Relaxed structures: In3Ga3Al2As8

Biaxial strain was applied to In3Ga3Al2As8 in the (0001) plane. Positive strain is tensile. Indices refer to the conventional cell of the ordered crystal (P3m1). The atoms and the rest of the lattice relaxed, so that the only stress is the imposed one.

In3Ga3Al2As8 (P3m1), -2.4% biaxial strain in the (0001) plane, relaxed in PBE (GPAW):
{"group": "P3m1", "cell": {"a": 4.069, "c": 27.826}, "sites": [["Al", "1b", "1/3", "2/3", 0.5074], ["Al", "1b", "1/3", "2/3", 0.7467], ["As", "1b", "1/3", "2/3", 0.0904], ["As", "1b", "1/3", "2/3", 0.3437], ["As", "1b", "1/3", "2/3", 0.5969], ["As", "1b", "1/3", "2/3", 0.8357], ["As", "1c", "2/3", "1/3", 0.2101], ["As", "1c", "2/3", "1/3", 0.4781], ["As", "1c", "2/3", "1/3", 0.7175], ["As", "1c", "2/3", "1/3", 0.97], ["Ga", "1b", "1/3", "2/3", 0.0002], ["Ga", "1c", "2/3", "1/3", 0.1205], ["Ga", "1c", "2/3", "1/3", 0.6276], ["In", "1b", "1/3", "2/3", 0.2486], ["In", "1c", "2/3", "1/3", 0.3824], ["In", "1c", "2/3", "1/3", 0.8743]]}

In3Ga3Al2As8 (P3m1), -1.2% biaxial strain in the (0001) plane, relaxed in PBE (GPAW):
{"group": "P3m1", "cell": {"a": 4.119, "c": 27.666}, "sites": [["Al", "1b", "1/3", "2/3", 0.507], ["Al", "1b", "1/3", "2/3", 0.7465], ["As", "1b", "1/3", "2/3", 0.0907], ["As", "1b", "1/3", "2/3", 0.3441], ["As", "1b", "1/3", "2/3", 0.5971], ["As", "1b", "1/3", "2/3", 0.8361], ["As", "1c", "2/3", "1/3", 0.2107], ["As", "1c", "2/3", "1/3", 0.4783], ["As", "1c", "2/3", "1/3", 0.7179], ["As", "1c", "2/3", "1/3", 0.9702], ["Ga", "1b", "1/3", "2/3", 0.9999], ["Ga", "1c", "2/3", "1/3", 0.1203], ["Ga", "1c", "2/3", "1/3", 0.6272], ["In", "1b", "1/3", "2/3", 0.2482], ["In", "1c", "2/3", "1/3", 0.3819], ["In", "1c", "2/3", "1/3", 0.8738]]}

In3Ga3Al2As8 (P3m1), +1.2% biaxial strain in the (0001) plane, relaxed in PBE (GPAW):
{"group": "P3m1", "cell": {"a": 4.219, "c": 27.368}, "sites": [["Al", "1b", "1/3", "2/3", 0.5062], ["Al", "1b", "1/3", "2/3", 0.7461], ["As", "1b", "1/3", "2/3", 0.0914], ["As", "1b", "1/3", "2/3", 0.3448], ["As", "1b", "1/3", "2/3", 0.5975], ["As", "1b", "1/3", "2/3", 0.8369], ["As", "1c", "2/3", "1/3", 0.2117], ["As", "1c", "2/3", "1/3", 0.4786], ["As", "1c", "2/3", "1/3", 0.7186], ["As", "1c", "2/3", "1/3", 0.9707], ["Ga", "1b", "1/3", "2/3", 0.9993], ["Ga", "1c", "2/3", "1/3", 0.1201], ["Ga", "1c", "2/3", "1/3", 0.6267], ["In", "1b", "1/3", "2/3", 0.2475], ["In", "1c", "2/3", "1/3", 0.3809], ["In", "1c", "2/3", "1/3", 0.8729]]}

In3Ga3Al2As8 (P3m1), +2.4% biaxial strain in the (0001) plane, relaxed in PBE (GPAW):
{"group": "P3m1", "cell": {"a": 4.269, "c": 27.229}, "sites": [["Al", "1b", "1/3", "2/3", 0.5059], ["Al", "1b", "1/3", "2/3", 0.746], ["As", "1b", "1/3", "2/3", 0.0917], ["As", "1b", "1/3", "2/3", 0.3451], ["As", "1b", "1/3", "2/3", 0.5976], ["As", "1b", "1/3", "2/3", 0.8373], ["As", "1c", "2/3", "1/3", 0.2122], ["As", "1c", "2/3", "1/3", 0.4788], ["As", "1c", "2/3", "1/3", 0.7189], ["As", "1c", "2/3", "1/3", 0.9709], ["Ga", "1b", "1/3", "2/3", 0.9991], ["Ga", "1c", "2/3", "1/3", 0.12], ["Ga", "1c", "2/3", "1/3", 0.6264], ["In", "1b", "1/3", "2/3", 0.2472], ["In", "1c", "2/3", "1/3", 0.3804], ["In", "1c", "2/3", "1/3", 0.8725]]}

In3Ga3Al2As8 (P3m1), +2.4% biaxial strain in the (0001) plane, other dimensions held, relaxed in PBE (GPAW):
{"group": "P3m1", "cell": {"a": 4.269, "c": 27.505}, "sites": [["Al", "1b", "1/3", "2/3", 0.5061], ["Al", "1b", "1/3", "2/3", 0.7462], ["As", "1b", "1/3", "2/3", 0.0915], ["As", "1b", "1/3", "2/3", 0.3449], ["As", "1b", "1/3", "2/3", 0.5975], ["As", "1b", "1/3", "2/3", 0.8372], ["As", "1c", "2/3", "1/3", 0.212], ["As", "1c", "2/3", "1/3", 0.4786], ["As", "1c", "2/3", "1/3", 0.7187], ["As", "1c", "2/3", "1/3", 0.9707], ["Ga", "1b", "1/3", "2/3", 0.9993], ["Ga", "1c", "2/3", "1/3", 0.1202], ["Ga", "1c", "2/3", "1/3", 0.6266], ["In", "1b", "1/3", "2/3", 0.2474], ["In", "1c", "2/3", "1/3", 0.3805], ["In", "1c", "2/3", "1/3", 0.8726]]}
